Relaxed structures: Ga3AlPSb3

Shear strain was applied to Ga3AlPSb3 between [100] and [010]. The strain is the decrease of the right angle between them, in hundredths of a radian. Indices refer to the conventional cell of the ordered crystal (Cm). Only the atoms relaxed in the strained cells.

Ga3AlPSb3 (Cm), +1.2% shear strain between [100] and [010], relaxed in PBE (VASP):
8
Lattice="-7.0843 -2.1814 0 -7.0586 2.0966 0 1.2896 0.0077 -7.2794" pbc="T T T"
Sb -10.292 -0.06 -6.902
Ga -2.636 -0.018 -5.462
Sb -0.007 0 -5.009
Al -6.524 -0.043 -3.471
Sb -3.843 -0.017 -3.12
Ga -10.06 -0.06 -1.804
P -7.702 -0.046 -1.361
Ga -0.063 -0.002 -0.17

Ga3AlPSb3 (Cm), +2.4% shear strain between [100] and [010], relaxed in PBE (VASP):
8
Lattice="-7.0971 -2.2239 0 -7.0458 2.0542 0 1.2896 0.0155 -7.2794" pbc="T T T"
Sb -10.292 -0.121 -6.902
Ga -2.636 -0.038 -5.462
Sb -0.007 -0.001 -5.009
Al -6.524 -0.087 -3.471
Sb -3.844 -0.032 -3.12
Ga -10.06 -0.118 -1.804
P -7.702 -0.092 -1.361
Ga -0.064 -0.005 -0.17

Ga3AlPSb3 (Cm), +3.6% shear strain between [100] and [010], relaxed in PBE (VASP):
8
Lattice="-7.11 -2.2663 0 -7.033 2.0117 0 1.2896 0.0232 -7.2794" pbc="T T T"
Sb -10.292 -0.181 -6.901
Ga -2.636 -0.056 -5.462
Sb -0.007 -0.001 -5.009
Al -6.524 -0.13 -3.471
Sb -3.844 -0.047 -3.12
Ga -10.06 -0.177 -1.803
P -7.702 -0.139 -1.361
Ga -0.064 -0.008 -0.17
